Relaxed structures: AlB3N4

In AlB3N4, every Al atom was replaced by Sc or In. Each began in the structure of AlB3N4, and the atoms and the lattice relaxed within its symmetry.

ScB3N4 (Pmm2), held on the lattice of AlB3N4, relaxed in PBE+D3(BJ) (VASP):
{"group": "Pmm2", "cell": {"a": 2.64, "b": 6.383, "c": 4.706}, "sites": [["B", "1a", 0, 0, 0.4865], ["B", "1b", 0, 0.5, 0.1873], ["B", "1c", 0.5, 0, 0.9925], ["N", "1a", 0, 0, 0.1552], ["N", "1b", 0, 0.5, 0.9071], ["N", "1c", 0.5, 0, 0.6551], ["N", "1d", 0.5, 0.5, 0.2856], ["Sc", "1d", 0.5, 0.5, 0.6641]]}
